Relaxed structures from a DFT study of C on Zn's site in ZnO (P63mc); C relaxed off the site

They can include metastable forms, forms that only their symmetry keeps from distorting, and reference structures, such as a clean host or a free molecule. Many lattices were held, and may come from another functional.

A supercell with the defect (1 C, 36 O and 35 Zn atoms, charge +2), relaxed in r2SCAN:
72
Lattice="9.7223 0 0 4.8612 8.4198 0 0 0 10.4402" pbc="T T T"
Zn 3.305 1.959 0.04
Zn 6.422 1.959 0.039
Zn 6.469 7.306 0.043
Zn 12.975 7.305 0.044
Zn 9.722 7.488 0.017
C 9.722 1.284 0.157
O 9.722 1.584 1.429
O 8.064 4.685 1.948
O 11.381 4.685 1.948
O 3.235 1.86 1.969
O 6.488 1.86 1.968
O 4.861 4.655 1.97
O 6.46 7.456 1.976
O 9.723 7.483 1.993
O 12.985 7.455 1.977
Zn 1.694 0.871 2.598
Zn 4.862 0.924 2.65
Zn 8.029 0.871 2.599
Zn 3.247 3.74 2.637
Zn 6.476 3.74 2.636
Zn 9.722 3.998 2.587
Zn 8.099 6.554 2.627
Zn 11.346 6.554 2.627
Zn 4.862 6.498 2.666
O 1.604 0.946 4.539
O 8.119 0.946 4.54
O 9.723 3.752 4.502
O 4.862 0.952 4.618
O 3.235 3.726 4.601
O 6.488 3.726 4.601
O 4.861 6.547 4.627
O 8.095 6.561 4.593
O 11.35 6.561 4.593
Zn 3.23 1.867 5.248
Zn 6.493 1.867 5.249
Zn 9.723 1.907 5.17
Zn 4.862 4.659 5.223
Zn 8.102 4.684 5.216
Zn 11.344 4.684 5.216
Zn 6.481 7.492 5.235
Zn 9.723 7.486 5.224
Zn 12.964 7.492 5.235
O 9.722 1.938 7.146
O 4.861 4.663 7.199
O 8.101 4.701 7.178
O 11.344 4.701 7.178
O 6.47 7.526 7.235
O 9.723 7.502 7.199
O 12.975 7.526 7.235
O 3.205 1.853 7.259
O 6.518 1.853 7.259
Zn 4.861 0.936 7.826
Zn 1.549 0.97 7.757
Zn 8.173 0.97 7.757
Zn 3.224 3.76 7.804
Zn 6.499 3.76 7.804
Zn 4.861 6.528 7.789
Zn 8.109 6.561 7.807
Zn 11.336 6.561 7.808
Zn 9.722 3.788 7.875
O 4.863 0.958 9.829
O 3.226 3.745 9.79
O 6.497 3.745 9.79
O 9.722 3.799 9.792
O 4.861 6.513 9.782
O 8.097 6.602 9.795
O 11.347 6.601 9.796
O 1.137 1.033 9.994
O 8.583 1.034 9.995
Zn 4.861 4.643 10.432
Zn 8.144 4.668 10.39
Zn 11.301 4.668 10.39

A supercell with the defect (1 C, 96 O and 95 Zn atoms, charge +2), relaxed in r2SCAN:
192
Lattice="12.9631 0 0 6.4815 11.2264 0 0 0 15.6603" pbc="T T T"
Zn 3.33 1.984 0.043
Zn 9.635 1.983 0.043
Zn 8.098 10.103 0.041
Zn 17.829 10.103 0.041
Zn 11.352 10.287 0.007
Zn 14.575 10.287 0.007
C 12.963 1.257 0.157
O 12.963 1.555 1.429
O 3.231 1.87 1.969
O 6.481 1.863 1.955
O 9.732 1.87 1.969
O 4.862 4.666 1.962
O 8.1 4.666 1.962
O 11.311 4.684 1.957
O 14.613 4.683 1.957
O 6.481 7.467 1.966
O 9.702 7.49 1.958
O 12.963 7.481 1.968
O 16.224 7.489 1.958
O 8.094 10.254 1.973
O 11.337 10.291 1.98
O 14.589 10.291 1.98
O 17.831 10.254 1.973
Zn 1.698 0.866 2.59
Zn 4.881 0.927 2.625
Zn 8.081 0.927 2.625
Zn 11.264 0.866 2.591
Zn 6.481 3.736 2.606
Zn 3.255 3.756 2.63
Zn 9.706 3.756 2.629
Zn 12.962 4.026 2.635
Zn 4.863 6.532 2.614
Zn 8.1 6.532 2.614
Zn 11.321 6.582 2.593
Zn 14.604 6.581 2.592
Zn 9.743 9.334 2.635
Zn 16.182 9.333 2.635
Zn 12.963 9.351 2.613
Zn 6.481 9.305 2.651
O 1.597 0.946 4.524
O 11.367 0.946 4.524
O 12.964 3.733 4.54
O 4.855 0.939 4.589
O 8.11 0.939 4.589
O 3.24 3.736 4.59
O 6.482 3.736 4.581
O 9.725 3.736 4.59
O 4.862 6.546 4.587
O 8.103 6.546 4.587
O 11.342 6.548 4.57
O 14.586 6.548 4.569
O 6.482 9.358 4.605
O 9.718 9.365 4.598
O 12.964 9.363 4.587
O 16.21 9.365 4.598
Zn 3.234 1.868 5.226
Zn 6.483 1.871 5.236
Zn 9.731 1.868 5.226
Zn 12.964 1.877 5.23
Zn 4.867 4.675 5.227
Zn 8.098 4.675 5.227
Zn 11.332 4.687 5.224
Zn 14.596 4.687 5.224
Zn 6.483 7.476 5.236
Zn 9.722 7.485 5.226
Zn 12.964 7.487 5.211
Zn 16.206 7.485 5.225
Zn 8.101 10.299 5.235
Zn 11.347 10.294 5.237
Zn 14.581 10.294 5.237
Zn 17.828 10.299 5.236
O 3.23 1.868 7.196
O 6.481 1.867 7.21
O 9.732 1.867 7.196
O 12.963 1.873 7.193
O 4.858 4.674 7.202
O 8.103 4.674 7.202
O 11.34 4.68 7.189
O 14.585 4.68 7.189
O 6.481 7.49 7.21
O 9.72 7.492 7.198
O 12.962 7.488 7.186
O 16.204 7.491 7.198
O 8.097 10.304 7.205
O 11.338 10.298 7.211
O 14.586 10.298 7.211
O 17.828 10.304 7.205
Zn 4.856 0.941 7.844
Zn 8.106 0.941 7.844
Zn 3.238 3.74 7.835
Zn 6.481 3.742 7.833
Zn 9.723 3.74 7.835
Zn 12.962 3.754 7.816
Zn 4.857 6.547 7.826
Zn 8.104 6.547 7.826
Zn 11.343 6.556 7.821
Zn 14.58 6.556 7.822
Zn 6.481 9.358 7.842
Zn 9.718 9.359 7.836
Zn 12.962 9.356 7.826
Zn 16.206 9.359 7.836
Zn 1.62 0.94 7.852
Zn 11.342 0.94 7.852
O 1.62 0.942 9.837
O 4.852 0.948 9.831
O 8.111 0.948 9.831
O 11.344 0.942 9.837
O 3.236 3.736 9.818
O 6.482 3.742 9.813
O 9.728 3.736 9.818
O 12.963 3.763 9.788
O 4.858 6.549 9.806
O 8.106 6.549 9.807
O 11.344 6.56 9.798
O 14.583 6.56 9.798
O 6.482 9.364 9.832
O 9.714 9.366 9.822
O 12.963 9.364 9.806
O 16.212 9.366 9.822
Zn 6.482 1.876 10.442
Zn 12.964 1.909 10.402
Zn 4.861 4.679 10.425
Zn 8.103 4.679 10.426
Zn 11.347 4.694 10.426
Zn 14.58 4.694 10.427
Zn 6.482 7.475 10.417
Zn 9.726 7.486 10.427
Zn 12.963 7.491 10.43
Zn 16.201 7.485 10.427
Zn 8.103 10.294 10.448
Zn 11.346 10.294 10.43
Zn 14.581 10.294 10.43
Zn 17.824 10.293 10.448
Zn 3.24 1.88 10.463
Zn 9.724 1.88 10.463
O 6.481 1.867 12.436
O 12.962 1.926 12.397
O 4.86 4.67 12.412
O 8.101 4.67 12.412
O 11.343 4.694 12.401
O 14.581 4.694 12.401
O 6.481 7.474 12.405
O 9.718 7.494 12.413
O 12.962 7.496 12.412
O 16.206 7.494 12.412
O 11.343 10.3 12.417
O 14.581 10.3 12.417
O 3.203 1.861 12.486
O 9.758 1.861 12.486
O 8.091 10.319 12.468
O 17.833 10.319 12.468
Zn 4.859 0.933 13.037
Zn 8.102 0.933 13.037
Zn 1.558 0.963 12.968
Zn 11.403 0.962 12.967
Zn 6.48 3.747 13.037
Zn 3.226 3.77 13.022
Zn 9.734 3.769 13.022
Zn 4.854 6.543 13.019
Zn 8.107 6.543 13.019
Zn 11.345 6.558 13.034
Zn 14.578 6.557 13.034
Zn 6.48 9.323 13.018
Zn 9.733 9.356 13.017
Zn 12.962 9.358 13.037
Zn 16.19 9.356 13.017
Zn 12.961 3.785 13.1
O 4.814 0.938 15.034
O 8.15 0.938 15.034
O 6.482 3.732 15.024
O 3.229 3.759 15.011
O 9.734 3.759 15.01
O 12.963 3.769 15.023
O 4.852 6.548 15.007
O 8.111 6.548 15.007
O 11.339 6.568 15.018
O 14.588 6.569 15.018
O 6.482 9.312 15.012
O 9.724 9.381 15.011
O 12.963 9.373 15.024
O 16.204 9.381 15.011
O 1.138 1.008 15.217
O 11.825 1.007 15.218
Zn 6.482 1.863 15.637
Zn 4.866 4.688 15.642
Zn 8.098 4.688 15.642
Zn 11.39 4.672 15.614
Zn 14.536 4.673 15.613
Zn 9.73 7.475 15.638
Zn 12.963 7.488 15.64
Zn 16.197 7.476 15.638
Zn 6.482 7.417 15.653

A supercell with the defect (1 C, 36 O and 35 Zn atoms, charge +2), relaxed in HSE06 with r2SCAN's correction to the forces for the k-mesh:
72
Lattice="9.7644 0 0 4.8822 8.4562 0 0 0 10.4873" pbc="T T T"
Zn 6.526 1.965 0.04
Zn 13.031 7.323 0.049
Zn 6.49 7.361 0.044
Zn 9.773 7.523 0.006
Zn 3.437 2.009 0.061
C 9.727 1.251 0.172
O 9.735 1.552 1.435
O 3.253 1.869 1.976
O 6.514 1.87 1.983
O 4.878 4.672 1.975
O 8.097 4.715 1.953
O 11.423 4.701 1.957
O 6.485 7.486 1.987
O 9.762 7.516 1.993
O 13.031 7.476 1.988
Zn 1.7 0.874 2.591
Zn 8.045 0.858 2.616
Zn 3.256 3.761 2.649
Zn 6.503 3.76 2.64
Zn 9.755 4.043 2.608
Zn 8.13 6.59 2.633
Zn 11.385 6.578 2.634
Zn 4.886 0.923 2.658
Zn 4.879 6.524 2.67
O 1.612 0.957 4.545
O 9.762 3.776 4.521
O 8.152 0.948 4.563
O 4.882 0.955 4.633
O 3.251 3.746 4.62
O 6.516 3.751 4.613
O 4.883 6.575 4.637
O 8.132 6.595 4.607
O 11.394 6.588 4.608
Zn 9.766 1.921 5.177
Zn 4.885 4.684 5.248
Zn 8.132 4.713 5.239
Zn 11.395 4.706 5.239
Zn 6.508 7.527 5.241
Zn 9.766 7.52 5.248
Zn 13.02 7.515 5.246
Zn 3.248 1.879 5.261
Zn 6.516 1.886 5.254
O 9.758 1.944 7.165
O 4.88 4.685 7.23
O 8.127 4.727 7.206
O 11.394 4.716 7.206
O 9.763 7.534 7.232
O 3.219 1.859 7.285
O 6.538 1.869 7.273
O 13.026 7.55 7.254
O 6.491 7.558 7.251
Zn 8.194 0.968 7.728
Zn 1.551 0.973 7.753
Zn 3.237 3.773 7.835
Zn 6.523 3.777 7.84
Zn 4.879 6.558 7.826
Zn 8.137 6.594 7.84
Zn 11.38 6.582 7.843
Zn 4.885 0.938 7.856
Zn 9.757 3.807 7.903
O 3.254 3.767 9.832
O 6.534 3.762 9.836
O 9.76 3.859 9.818
O 4.882 6.544 9.826
O 11.401 6.624 9.838
O 8.124 6.658 9.837
O 4.94 0.969 9.869
O 1.075 0.998 10.047
O 8.581 1.036 10.064
Zn 8.181 4.713 10.432
Zn 11.355 4.679 10.436
Zn 4.901 4.673 10.475

A supercell with the defect (1 C, 36 O and 35 Zn atoms, charge +2), relaxed in HSE06 with r2SCAN's correction to the forces for the k-mesh:
72
Lattice="9.7644 0 0 4.8822 8.4562 0 0 0 10.4873" pbc="T T T"
Zn 3.334 1.984 0.049
Zn 6.435 1.984 0.049
Zn 6.496 7.343 0.046
Zn 13.038 7.343 0.046
Zn 9.767 7.523 0.006
C 9.767 1.253 0.173
O 9.763 1.554 1.437
O 3.248 1.868 1.979
O 6.513 1.868 1.979
O 4.88 4.671 1.974
O 8.1 4.708 1.955
O 11.426 4.708 1.955
O 6.489 7.481 1.987
O 9.763 7.516 1.993
O 13.036 7.481 1.987
Zn 1.706 0.865 2.605
Zn 8.053 0.865 2.605
Zn 3.256 3.76 2.644
Zn 6.503 3.76 2.644
Zn 9.762 4.041 2.607
Zn 8.134 6.584 2.634
Zn 11.39 6.584 2.634
Zn 4.88 0.923 2.657
Zn 4.88 6.523 2.67
O 9.766 3.775 4.52
O 1.614 0.952 4.555
O 4.884 0.955 4.632
O 8.154 0.952 4.555
O 3.251 3.748 4.616
O 6.517 3.748 4.616
O 4.884 6.574 4.637
O 8.135 6.592 4.608
O 11.398 6.592 4.608
Zn 9.767 1.921 5.178
Zn 4.885 4.683 5.247
Zn 8.135 4.709 5.238
Zn 11.398 4.709 5.238
Zn 6.51 7.521 5.244
Zn 9.767 7.521 5.248
Zn 13.023 7.521 5.244
Zn 3.25 1.882 5.257
Zn 6.519 1.882 5.257
O 9.763 1.945 7.166
O 4.88 4.685 7.23
O 8.13 4.722 7.205
O 11.396 4.722 7.205
O 9.763 7.534 7.231
O 3.22 1.864 7.279
O 6.541 1.864 7.279
O 6.495 7.554 7.253
O 13.03 7.554 7.253
Zn 1.558 0.97 7.742
Zn 8.202 0.97 7.742
Zn 3.236 3.775 7.836
Zn 6.523 3.775 7.836
Zn 4.88 6.558 7.826
Zn 8.14 6.588 7.841
Zn 11.383 6.588 7.841
Zn 4.88 0.938 7.856
Zn 9.762 3.808 7.903
O 3.243 3.764 9.833
O 6.525 3.764 9.833
O 9.766 3.86 9.818
O 4.884 6.543 9.827
O 8.127 6.642 9.837
O 11.405 6.642 9.837
O 4.884 0.971 9.87
O 1.132 1.02 10.058
O 8.636 1.02 10.058
Zn 8.18 4.697 10.434
Zn 11.354 4.697 10.434
Zn 4.885 4.67 10.474

A supercell with the defect (1 C, 36 O and 35 Zn atoms, charge +2), relaxed in PBEsol with r2SCAN's correction to the forces for the k-mesh:
72
Lattice="9.708 0 0 4.854 8.4074 0 0 0 10.449" pbc="T T T"
Zn 6.495 1.945 0.031
Zn 6.462 7.319 0.039
Zn 12.952 7.28 0.044
Zn 9.718 7.478 0.014
C 9.679 1.278 0.136
Zn 3.411 1.989 0.055
O 9.681 1.555 1.413
O 8.044 4.687 1.939
O 11.36 4.672 1.943
O 3.233 1.858 1.965
O 6.475 1.86 1.969
O 4.848 4.648 1.966
O 6.443 7.448 1.972
O 12.958 7.439 1.973
O 9.704 7.472 1.987
Zn 1.673 0.882 2.576
Zn 8.01 0.865 2.602
Zn 3.237 3.735 2.644
Zn 6.462 3.734 2.634
Zn 9.696 4.029 2.609
Zn 11.322 6.54 2.627
Zn 8.077 6.553 2.627
Zn 4.856 0.92 2.654
Zn 4.849 6.489 2.664
O 8.108 0.946 4.54
O 1.602 0.955 4.522
O 9.705 3.758 4.514
O 4.855 0.954 4.619
O 3.231 3.723 4.605
O 6.48 3.728 4.597
O 4.855 6.542 4.621
O 8.082 6.559 4.591
O 11.333 6.552 4.591
Zn 6.486 1.872 5.247
Zn 9.712 1.909 5.169
Zn 4.858 4.659 5.225
Zn 8.086 4.688 5.225
Zn 11.33 4.681 5.226
Zn 6.471 7.495 5.231
Zn 9.71 7.479 5.226
Zn 12.946 7.483 5.236
Zn 3.224 1.864 5.253
O 9.7 1.937 7.143
O 4.85 4.655 7.199
O 8.084 4.696 7.184
O 11.321 4.686 7.184
O 6.454 7.516 7.227
O 9.705 7.487 7.199
O 12.948 7.507 7.231
O 3.195 1.844 7.263
O 6.502 1.854 7.251
Zn 8.152 0.962 7.749
Zn 4.854 0.931 7.826
Zn 1.534 0.967 7.773
Zn 3.216 3.748 7.805
Zn 6.483 3.752 7.812
Zn 4.85 6.518 7.793
Zn 11.313 6.544 7.813
Zn 8.088 6.555 7.809
Zn 9.698 3.78 7.886
O 4.913 0.954 9.825
O 3.232 3.747 9.79
O 6.499 3.742 9.795
O 9.703 3.77 9.804
O 4.857 6.51 9.782
O 8.087 6.605 9.796
O 11.329 6.572 9.798
O 1.097 1.011 9.973
O 8.522 1.044 9.984
Zn 4.873 4.645 10.439
Zn 11.283 4.642 10.398
Zn 8.141 4.678 10.394

A supercell with the defect (1 C, 36 O and 35 Zn atoms, charge +2), relaxed in PBEsol with r2SCAN's correction to the forces for the k-mesh:
72
Lattice="9.708 0 0 4.854 8.4074 0 0 0 10.449" pbc="T T T"
Zn 3.308 1.963 0.041
Zn 6.408 1.963 0.041
Zn 6.466 7.301 0.041
Zn 12.958 7.301 0.041
Zn 9.712 7.48 0.014
C 9.712 1.282 0.138
O 9.705 1.558 1.416
O 8.047 4.68 1.941
O 11.363 4.68 1.941
O 3.228 1.858 1.967
O 6.474 1.858 1.967
O 4.851 4.647 1.965
O 6.447 7.443 1.972
O 12.963 7.443 1.972
O 9.705 7.472 1.987
Zn 1.68 0.873 2.591
Zn 8.02 0.873 2.591
Zn 3.238 3.734 2.638
Zn 6.462 3.734 2.638
Zn 9.704 4.027 2.607
Zn 8.082 6.547 2.627
Zn 11.326 6.547 2.627
Zn 4.85 0.921 2.652
Zn 4.85 6.488 2.663
O 1.604 0.95 4.533
O 8.11 0.95 4.533
O 9.711 3.757 4.513
O 4.857 0.954 4.617
O 3.233 3.725 4.6
O 6.481 3.725 4.6
O 4.857 6.541 4.621
O 8.085 6.555 4.591
O 11.337 6.555 4.591
Zn 9.712 1.909 5.17
Zn 4.858 4.658 5.225
Zn 8.09 4.684 5.225
Zn 11.334 4.684 5.225
Zn 6.474 7.488 5.234
Zn 9.712 7.479 5.226
Zn 12.95 7.488 5.234
Zn 3.227 1.868 5.25
Zn 6.489 1.868 5.25
O 9.705 1.937 7.144
O 4.851 4.654 7.198
O 8.087 4.691 7.183
O 11.323 4.691 7.183
O 6.458 7.511 7.23
O 9.705 7.488 7.198
O 12.952 7.511 7.23
O 3.197 1.848 7.257
O 6.505 1.848 7.257
Zn 4.85 0.931 7.827
Zn 1.541 0.964 7.762
Zn 8.159 0.964 7.762
Zn 3.216 3.75 7.808
Zn 6.484 3.75 7.808
Zn 4.85 6.517 7.793
Zn 8.092 6.55 7.811
Zn 11.316 6.55 7.811
Zn 9.704 3.78 7.887
O 4.857 0.957 9.826
O 3.222 3.744 9.791
O 6.492 3.744 9.791
O 9.711 3.772 9.804
O 4.857 6.509 9.782
O 8.09 6.59 9.797
O 11.332 6.59 9.797
O 1.146 1.032 9.981
O 8.568 1.032 9.981
Zn 4.858 4.642 10.439
Zn 8.141 4.662 10.396
Zn 11.283 4.662 10.396
